Crystal record: RuW3Ni2Cu2Al8 (Fmmm)

RuW3Ni2Cu2Al8 was derived from Ru2NiCuAl4 (Pmmm; itself made from AlCu by substitution) by replacing 75% of the Ru by W in an ordered pattern.

How was it computed?
Structure relaxed by r2SCAN in our DFT code. Also run on that structure: the hybrid HSE06 (our DFT code) and the hybrid HISS+SOC (our DFT code). Relaxed separately: PBEsol (our DFT code).

Computing times, on virtual CPUs of a shared AMD EPYC server
Method | k-points | One run
r2SCAN (our DFT code) | 6×6×6 | 2 min on 1 CPU
r2SCAN (VASP) | 6×6×6 | not given
PBEsol (our DFT code) | 6×6×6 | 86 s on 1 CPU
r2SCAN (our DFT code, second run) | 6×6×6 | 88 s on 1 CPU
HISS+SOC (our DFT code) | 6×6×6 | 6.6 min on 16 CPUs
HSE06 (our DFT code) | 6×6×6 | 85 s on 8 CPUs
One run is the wall time to compute the 16-atom cell from scratch, at fixed geometry with those k-points, plus any analysis of its bands, orbitals and charges, which differs between methods.

The properties listed below are for a state with no moment on Ni. HSE06 tends to make a metal's bands too wide and its moments too large, so a GGA is often nearer to measurement. HISS+SOC tends to make a metal's bands too wide and its moments too large, so a GGA is often nearer to measurement. HISS is a doubly range-separated hybrid on PBE, with exact exchange only at middle range. The density of states is a broadened average over interpolated bands, and can be 20% or more from the value at the Fermi level itself.

Where are the atoms?
Orthorhombic, Fmmm (No. 69), with a = 6.446 Å, b = 11.479 Å, c = 11.779 Å
Al 32p (0.273, 0.1268, 0.1309)
Ni 8c (0, 1/4, 1/4)
Cu 8i (0, 0, 0.2389)
W 8h (0, 0.2297, 0), 4a (0, 0, 0)
Ru 4b (0, 0, 1/2)

What does the calculation predict?
Formation energy (eV/atom): r2SCAN gives −0.233, PBEsol gives −0.219
Volume per atom (Å³): r2SCAN gives 13.62, PBEsol gives 13.53
Bulk modulus (GPa): PBEsol gives 170
Density of states within 0.4 eV of E_F (states/eV per atom): r2SCAN gives 0.48, HSE06 gives 0.37, PBEsol gives 0.51, HISS+SOC gives 0.32
Shear modulus (GPa): PBEsol gives 63
Debye temperature from elasticity (K): PBEsol gives 381

It has no band gap in r2SCAN. It has none in HISS+SOC or HSE06 either.

What is known of its stability?
At 0 K, PBEsol finds no imaginary vibration at the zone centre.